Tetragonal CrMn2Si from first principles

The starting structure is a calculated one from the Alexandria database (agm003176910).

PBEsol: plane-wave DFT (our DFT code), gave the structure
HSE06: hybrid DFT (our DFT code), at the PBEsol geometry
MACE-MPA-0: machine-learned potential, relaxed for itself
r2SCAN: meta-GGA DFT (our DFT code), relaxed for itself

Computing times, on virtual CPUs of a shared AMD EPYC server
Method | k-points | One run
PBEsol (our DFT code) | 15×15×7 | 17 s on 1 CPU
MVS (VASP) | 15×15×7 | not given
r2SCAN (our DFT code) | 15×15×7 | 17 s on 1 CPU
TASK (VASP) | 15×15×7 | not given
HSE06 (our DFT code) | 14×14×7 | 47 s on 6 CPUs
MACE-MPA-0 | n/a | under 1 s on 1 CPU
PBEsol+DMFT (w2dynamics) | 12×12×6 | not given
One run is the wall time to compute the 4-atom cell from scratch, at fixed geometry with those k-points, plus any analysis of its bands, orbitals and charges, which differs between methods. DMFT's k-points and times are for primitive cells, which can have fewer atoms, and one run covers its bands and all the iterations of its loop.

The properties listed below are for a state with no moment on Cr or Mn. The formation energy's elemental references include antiferromagnetic fcc Mn. The Fermi velocity is from interpolated bands, which at times puts it 10 to 20% too low. HSE06 tends to make a metal's bands too wide and its moments too large, so a GGA is often nearer to measurement. The density of states is a broadened average over interpolated bands, and can be 20% or more from the value at the Fermi level itself.

The crystal is tetragonal (P4/mmm). Its primitive cell in extended XYZ format, in Å:
4
Lattice="2.7837 0 0 0 2.7837 0 0 0 5.4863" pbc="T T T"
Si 1.392 1.392 2.743
Cr 1.392 1.392 0
Mn 0 0 1.367
Mn 0 0 4.119

Property | PBEsol | HSE06 | MACE-MPA-0 | r2SCAN
Formation energy (eV/atom) | −0.341 | n/a | −0.303 | −0.025
Volume per atom (Å³) | 10.63 | n/a | 10.99 | 10.71
Bulk modulus (GPa) | 281 | n/a | 170 | 282
Density of states at E_F (states/eV per atom) | 0.69 | 0.20 | n/a | 0.51
Shear modulus (GPa) | 131 | n/a | 100 | 146
Debye temperature from elasticity (K) | 636 | n/a | 555 | 670
Highest phonon at Γ (cm⁻¹) | 401 | n/a | 272 | 413
Mean Fermi velocity (10⁵ m/s) | 2.6 | 5.0 | n/a | 2.9

It has no band gap in PBEsol, and the states at the Fermi level are mainly Mn d and Cr d. It has none in HSE06 either. Dynamical mean-field theory (PBEsol+DMFT in w2dynamics; U = 4.5 eV and J = 0.7 eV on Cr d; U = 6 eV and J = 0.76 eV on Mn d) describes the paramagnet at 600 K. Such results depend on U and J. The paramagnet is a Fermi liquid. It has a mass enhancement of 1.3 and no large unscreened d moment.

At 0 K, PBEsol finds no imaginary vibration at the zone centre.